Ca2NiGa3Al4 (P-4m2)

This crystal was derived from Ca2CuGa3Al4 (P-4m2) by replacing Cu by Ni.

Method
r2SCAN: meta-GGA DFT, gave the structure
HSE06: hybrid DFT, relaxed for itself
PBEsol: plane-wave DFT, relaxed for itself
PET-OMat-S: machine-learned potential, relaxed for itself

Computing times, on virtual CPUs of a shared AMD EPYC server
Method | k-points | One run
r2SCAN | 8×8×3 | 49 s on 1 CPU
PBEsol | 8×8×3 | 35 s on 1 CPU
r2SCAN+rVV10 | 8×8×3 | 42 s on 1 CPU
HSE06 | 8×8×3 | 76 s on 6 CPUs
PET-OMat-S | n/a | under 1 s on 1 CPU
One run is the wall time to compute the 10-atom cell from scratch, at fixed geometry with those k-points, plus any analysis of its bands, orbitals and charges, which differs between methods.

A machine-learned potential finds that this structure, once disturbed, distorts and gains at least 17 meV per atom. The properties listed below are for a state with no moment on Ni. HSE06 tends to make a metal's bands too wide and its moments too large, so a GGA is often nearer to measurement. The density of states is a broadened average over interpolated bands, and can be 20% or more from the value at the Fermi level itself.

Structure
Tetragonal, P-4m2 (No. 115), with a = 4.158 Å, c = 10.926 Å
Al 1c (1/2, 1/2, 1/2), 1d (0, 0, 1/2), 2g (1/2, 0, 0.1242)
Ca 2g (0, 1/2, 0.2403)
Ni 1a (0, 0, 0)
Ga 1b (1/2, 1/2, 0), 2g (1/2, 0, 0.3559)

Properties
Formation energy (eV/atom): r2SCAN gives −0.393, HSE06 gives −0.364, PBEsol gives −0.359, PET-OMat-S gives −0.342
Volume per atom (Å³): r2SCAN gives 18.89, HSE06 gives 19.12, PBEsol gives 18.62, PET-OMat-S gives 19.33
Density of states at E_F (states/eV per atom): r2SCAN gives 0.32, HSE06 gives 0.28, PBEsol gives 0.37
Highest phonon at Γ (cm⁻¹): HSE06 gives 345, PBEsol gives 344, PET-OMat-S gives 332

It has no band gap in r2SCAN. It has none in HSE06 either.

Stability
At 0 K, r2SCAN finds almost no stiffness against one strain.